Cubic MnPdNi4 from first principles

The starting structure is a calculated one from the Alexandria database (agm001180066).

We optimised the atoms and lattice with plane-wave PBEsol in our DFT code, keeping the symmetry. For comparison we relaxed it with the hybrid HSE06 (our DFT code), the machine-learned potential MACE-MPA-0 and r2SCAN (our DFT code).

Computing times, on virtual CPUs of a shared AMD EPYC server
Method | k-points | One run
PBEsol (our DFT code) | 9×9×9 | 45 s on 1 CPU
r2SCAN (our DFT code) | 9×9×9 | 38 s on 1 CPU
mBEEF (VASP) | 9×9×9 | not given
HISS (our DFT code) | 7×7×7 | 63 s on 8 CPUs
HSE06 (our DFT code) | 7×7×7 | 56 s on 8 CPUs
MACE-MPA-0 | n/a | under 1 s on 1 CPU
PBEsol+DMFT (w2dynamics) | 16×16×16 | not given
One run is the wall time to compute the 6-atom cell from scratch, at fixed geometry with those k-points, plus any analysis of its bands, orbitals and charges, which differs between methods. DMFT's k-points and times are for primitive cells, which can have fewer atoms, and one run covers its bands and all the iterations of its loop.

The formation energy's elemental references include antiferromagnetic fcc Mn. HSE06 tends to make a metal's bands too wide and its moments too large, so a GGA is often nearer to measurement. The density of states is a broadened average over interpolated bands, and can be 20% or more from the value at the Fermi level itself. The spins were started parallel, and another order may lie lower.

The crystal is cubic (F-43m). Its primitive cell in JSON:
{"lattice_angstrom": [[0.0, 3.2742, 3.2742], [3.2742, 0.0, 3.2742], [3.2742, 3.2742, 0.0]], "species": ["Mn", "Ni", "Ni", "Ni", "Ni", "Pd"], "fractional": [[0.0, 0.0, 0.0], [0.3751, 0.8748, 0.3751], [0.3751, 0.3751, 0.8748], [0.3751, 0.3751, 0.3751], [0.8748, 0.3751, 0.3751], [0.75, 0.75, 0.75]]}

Property | PBEsol | HSE06 | MACE-MPA-0 | r2SCAN
Formation energy (eV/atom) | 0.013 | n/a | −0.038 | n/a
Spin moment per atom (μB) | 0.88 | 1.20 | n/a | 1.11
Volume per atom (Å³) | 11.70 | n/a | 12.58 | n/a
Bulk modulus (GPa) | 191 | n/a | 164 | n/a
Density of states at E_F (states/eV per atom) | 1.25 | 0.44 | n/a | 1.01
Shear modulus (GPa) | 92 | n/a | 71 | n/a

It has no band gap in PBEsol, and the states at the Fermi level are mainly Ni d. It has none in HISS or HSE06 either. Dynamical mean-field theory (PBEsol+DMFT in w2dynamics; U = 6 eV and J = 0.76 eV on Mn d; U = 8.5 eV and J = 0.93 eV on Ni d; U = 5.1 eV and J = 0.7 eV on Pd d) describes the paramagnet at 600 K. Such results depend on U and J. The paramagnet is a metal whose carriers scatter off the localised d electrons of Mn, so no mass enhancement is given. It has unscreened d moments of up to 3.8 μB.

At 0 K, PBEsol finds no imaginary vibration at the zone centre, though HSE06 finds it unstable, with imaginary vibration at the zone centre (down to 190i cm⁻¹).